Relaxed structures: ZrP2O6F2

In ZrP2O6F2, every F atom was replaced by H or Cl. Each began in the structure of ZrP2O6F2, and the atoms and the lattice relaxed within its symmetry.

ZrP2O6F2 (P-3m1), relaxed in r2SCAN+D3(BJ) (VASP):
{"group": "P-3m1", "cell": {"a": 5.46, "c": 5.701}, "sites": [["F", "2d", "1/3", "2/3", 0.452], ["O", "6i", 0.18, 0.36, 0.7941], ["P", "2d", "1/3", "2/3", 0.7241], ["Zr", "1a", 0, 0, 0]]}

ZrP2O6F2 (P-3m1), relaxed in rev-vdW-DF2 (VASP):
{"group": "P-3m1", "cell": {"a": 5.489, "c": 5.813}, "sites": [["F", "2d", "1/3", "2/3", 0.4578], ["O", "6i", 0.1794, 0.3587, 0.797], ["P", "2d", "1/3", "2/3", 0.7278], ["Zr", "1a", 0, 0, 0]]}

ZrP2O6F2 (P-3m1), relaxed in LDA (Quantum ESPRESSO):
{"group": "P-3m1", "cell": {"a": 5.433, "c": 5.691}, "sites": [["F", "2d", "1/3", "2/3", 0.4509], ["O", "6i", 0.1788, 0.3577, 0.7948], ["P", "2d", "1/3", "2/3", 0.724], ["Zr", "1a", 0, 0, 0]]}

ZrP2O6F2 (P-3m1), relaxed in HSE06+D3(BJ) (VASP):
{"group": "P-3m1", "cell": {"a": 5.441, "c": 5.77}, "sites": [["F", "2d", "1/3", "2/3", 0.4605], ["O", "6i", 0.1799, 0.3599, 0.7975], ["P", "2d", "1/3", "2/3", 0.728], ["Zr", "1a", 0, 0, 0]]}

ZrP2O6H2 (P-3m1), relaxed in r2SCAN+D3(BJ) (VASP):
{"group": "P-3m1", "cell": {"a": 5.459, "c": 5.254}, "sites": [["H", "2d", "1/3", "2/3", 0.4262], ["O", "6i", 0.1799, 0.3597, 0.7754], ["P", "2d", "1/3", "2/3", 0.6905], ["Zr", "1a", 0, 0, 0]]}

ZrP2O6H2 (P-3m1), relaxed in rev-vdW-DF2 (VASP):
{"group": "P-3m1", "cell": {"a": 5.489, "c": 5.337}, "sites": [["H", "2d", "1/3", "2/3", 0.4301], ["O", "6i", 0.1792, 0.3585, 0.7776], ["P", "2d", "1/3", "2/3", 0.6932], ["Zr", "1a", 0, 0, 0]]}

ZrP2O6H2 (P-3m1), relaxed in LDA (Quantum ESPRESSO):
{"group": "P-3m1", "cell": {"a": 5.433, "c": 5.16}, "sites": [["H", "2d", "1/3", "2/3", 0.4114], ["O", "6i", 0.1789, 0.3577, 0.773], ["P", "2d", "1/3", "2/3", 0.6849], ["Zr", "1a", 0, 0, 0]]}

ZrP2O6H2 (P-3m1), relaxed in HSE06+D3(BJ) (VASP):
{"group": "P-3m1", "cell": {"a": 5.439, "c": 5.275}, "sites": [["H", "2d", "1/3", "2/3", 0.4301], ["O", "6i", 0.1798, 0.3596, 0.7775], ["P", "2d", "1/3", "2/3", 0.6933], ["Zr", "1a", 0, 0, 0]]}

ZrP2O6Cl2 (P-3m1), relaxed in rev-vdW-DF2 (VASP):
{"group": "P-3m1", "cell": {"a": 5.538, "c": 6.667}, "sites": [["Cl", "2d", "1/3", "2/3", 0.4601], ["O", "6i", 0.1807, 0.3614, 0.8268], ["P", "2d", "1/3", "2/3", 0.7612], ["Zr", "1a", 0, 0, 0]]}

ZrP2O6Cl2 (P-3m1), relaxed in LDA (Quantum ESPRESSO):
{"group": "P-3m1", "cell": {"a": 5.472, "c": 6.531}, "sites": [["Cl", "2d", "1/3", "2/3", 0.4527], ["O", "6i", 0.1801, 0.3602, 0.8248], ["P", "2d", "1/3", "2/3", 0.7576], ["Zr", "1a", 0, 0, 0]]}

ZrP2O6Cl2 (P-3m1), relaxed in HSE06+D3(BJ) (VASP):
{"group": "P-3m1", "cell": {"a": 5.487, "c": 6.606}, "sites": [["Cl", "2d", "1/3", "2/3", 0.4619], ["O", "6i", 0.1812, 0.3625, 0.8271], ["P", "2d", "1/3", "2/3", 0.7615], ["Zr", "1a", 0, 0, 0]]}

ZrP2O6H2 (P-3m1), held on the lattice of ZrP2O6F2, relaxed in r2SCAN+D3(BJ) (VASP):
{"group": "P-3m1", "cell": {"a": 5.46, "c": 5.7}, "sites": [["H", "2d", "1/3", "2/3", 0.4691], ["O", "6i", 0.1797, 0.3593, 0.791], ["P", "2d", "1/3", "2/3", 0.7133], ["Zr", "1a", 0, 0, 0]]}

ZrP2O6H2 (P-3m1), held on the lattice of ZrP2O6F2, relaxed in rev-vdW-DF2 (VASP):
{"group": "P-3m1", "cell": {"a": 5.489, "c": 5.813}, "sites": [["H", "2d", "1/3", "2/3", 0.4751], ["O", "6i", 0.179, 0.3581, 0.794], ["P", "2d", "1/3", "2/3", 0.7171], ["Zr", "1a", 0, 0, 0]]}

ZrP2O6H2 (P-3m1), held on the lattice of ZrP2O6F2, relaxed in LDA (Quantum ESPRESSO):
{"group": "P-3m1", "cell": {"a": 5.433, "c": 5.691}, "sites": [["H", "2d", "1/3", "2/3", 0.4646], ["O", "6i", 0.1786, 0.3572, 0.7922], ["P", "2d", "1/3", "2/3", 0.7131], ["Zr", "1a", 0, 0, 0]]}

ZrP2O6H2 (P-3m1), held on the lattice of ZrP2O6F2, relaxed in HSE06+D3(BJ) (VASP):
{"group": "P-3m1", "cell": {"a": 5.441, "c": 5.771}, "sites": [["H", "2d", "1/3", "2/3", 0.4768], ["O", "6i", 0.1796, 0.3591, 0.7944], ["P", "2d", "1/3", "2/3", 0.7179], ["Zr", "1a", 0, 0, 0]]}
